Relaxed structures: KSe

In KSe, every K atom was replaced by Li, Na or Rb. Each began in the structure of KSe, and the atoms and the lattice relaxed within its symmetry.

KSe (Immm), relaxed in r2SCAN (VASP):
{"group": "Immm", "cell": {"a": 5.002, "b": 6.589, "c": 8.974}, "sites": [["K", "4i", 0, 0, 0.291], ["Se", "4g", 0, 0.3171, 0]]}

KSe (Immm), relaxed in PBEsol (VASP):
{"group": "Immm", "cell": {"a": 4.968, "b": 6.43, "c": 8.964}, "sites": [["K", "4i", 0, 0, 0.294], ["Se", "4g", 0, 0.3126, 0]]}

KSe (Immm), relaxed in BLYP (SIESTA):
{"group": "Immm", "cell": {"a": 5.091, "b": 6.746, "c": 9.137}, "sites": [["K", "4i", 0, 0, 0.2919], ["Se", "4g", 0, 0.3136, 0]]}

LiSe (Immm), relaxed in r2SCAN (VASP):
{"group": "Immm", "cell": {"a": 3.851, "b": 5.372, "c": 7.442}, "sites": [["Li", "4i", 0, 0, 0.3074], ["Se", "4g", 0, 0.2509, 0]]}

LiSe (Immm), relaxed in PBEsol (VASP):
{"group": "Immm", "cell": {"a": 3.784, "b": 5.339, "c": 7.439}, "sites": [["Li", "4i", 0, 0, 0.3074], ["Se", "4g", 0, 0.2494, 0]]}

LiSe (Immm), relaxed in BLYP (SIESTA):
{"group": "Immm", "cell": {"a": 3.926, "b": 5.634, "c": 7.685}, "sites": [["Li", "4i", 0, 0, 0.3057], ["Se", "4g", 0, 0.2517, 0]]}

NaSe (Immm), relaxed in r2SCAN (VASP):
{"group": "Immm", "cell": {"a": 4.304, "b": 5.464, "c": 8.442}, "sites": [["Na", "4i", 0, 0, 0.3106], ["Se", "4g", 0, 0.2434, 0]]}

NaSe (Immm), relaxed in PBEsol (VASP):
{"group": "Immm", "cell": {"a": 4.297, "b": 5.428, "c": 8.478}, "sites": [["Na", "4i", 0, 0, 0.3108], ["Se", "4g", 0, 0.2438, 0]]}

NaSe (Immm), relaxed in BLYP (SIESTA):
{"group": "Immm", "cell": {"a": 4.453, "b": 5.749, "c": 8.565}, "sites": [["Na", "4i", 0, 0, 0.3068], ["Se", "4g", 0, 0.258, 0]]}

RbSe (Immm), relaxed in r2SCAN (VASP):
{"group": "Immm", "cell": {"a": 5.21, "b": 7.077, "c": 9.212}, "sites": [["Rb", "4i", 0, 0, 0.2834], ["Se", "4g", 0, 0.3301, 0]]}

RbSe (Immm), relaxed in PBEsol (VASP):
{"group": "Immm", "cell": {"a": 5.138, "b": 6.982, "c": 9.123}, "sites": [["Rb", "4i", 0, 0, 0.2846], ["Se", "4g", 0, 0.328, 0]]}

RbSe (Immm), relaxed in BLYP (SIESTA):
{"group": "Immm", "cell": {"a": 5.298, "b": 7.208, "c": 9.408}, "sites": [["Rb", "4i", 0, 0, 0.2851], ["Se", "4g", 0, 0.3257, 0]]}

RbSe (Immm), held on the lattice of KSe, relaxed in r2SCAN (VASP):
{"group": "Immm", "cell": {"a": 5.002, "b": 6.588, "c": 8.974}, "sites": [["Rb", "4i", 0, 0, 0.2866], ["Se", "4g", 0, 0.3187, 0]]}

RbSe (Immm), held on the lattice of KSe, relaxed in PBEsol (VASP):
{"group": "Immm", "cell": {"a": 4.969, "b": 6.43, "c": 8.965}, "sites": [["Rb", "4i", 0, 0, 0.2903], ["Se", "4g", 0, 0.3141, 0]]}

RbSe (Immm), held on the lattice of KSe, relaxed in BLYP (SIESTA):
{"group": "Immm", "cell": {"a": 5.092, "b": 6.745, "c": 9.137}, "sites": [["Rb", "4i", 0, 0, 0.2869], ["Se", "4g", 0, 0.3153, 0]]}
